Crystal record: BaCuGe2 (Cmcm)

The starting structure is a calculated one from the Alexandria database (agm002146509).

The geometry is from r2SCAN (VASP, 520 eV cutoff) under symmetry constraints. Values from PBEsol (VASP) and the machine-learned potential PET-MAD-S 1.6 follow a separate relaxation.

Computing times, on virtual CPUs of a shared Intel Xeon server
Method | k-points | One run
r2SCAN (VASP) | 9×9×9 | not given
r2SCAN (GPAW) | 9×9×9 | 8.7 min on 8 CPUs
PBEsol (VASP) | 9×9×9 | not given
v2-sregTM (VASP) | 9×9×9 | not given
PET-MAD-S 1.6 | n/a | under 1 s on 1 CPU
One run is the wall time to compute the 8-atom cell from scratch, at fixed geometry with those k-points, plus any analysis of its bands, orbitals and charges, which differs between methods.

The density of states is a broadened average over interpolated bands, and can be 20% or more from the value at the Fermi level itself.

The crystal is orthorhombic (Cmcm). Its primitive cell in extended XYZ format, in Å:
8
Lattice="0 0 -4.2841 -4.691 0 0 -2.3455 9.0408 0" pbc="T T T"
Cu -4.691 5.77 -3.213
Cu -2.346 3.271 -1.071
Ge -4.691 8.329 -3.213
Ge -2.346 0.712 -1.071
Ge -2.346 4.512 -3.213
Ge -4.691 4.529 -1.071
Ba -4.691 1.948 -3.213
Ba -2.346 7.092 -1.071

Property | Method and value
Formation energy (eV/atom) | r2SCAN gives −0.422, PBEsol gives −0.433, PET-MAD-S 1.6 gives −0.444
Volume per atom (Å³) | r2SCAN gives 22.71, PBEsol gives 21.92, PET-MAD-S 1.6 gives 22.49
Bulk modulus (GPa) | PET-MAD-S 1.6 gives 60
Density of states within 0.4 eV of E_F (states/eV per atom) | r2SCAN gives 0.42, PBEsol gives 0.45

It has no band gap in r2SCAN, and the states at the Fermi level are mainly Ge p and Cu d.

At 0 K, PET-MAD-S 1.6 finds no imaginary vibration in a supercell of 64 atoms.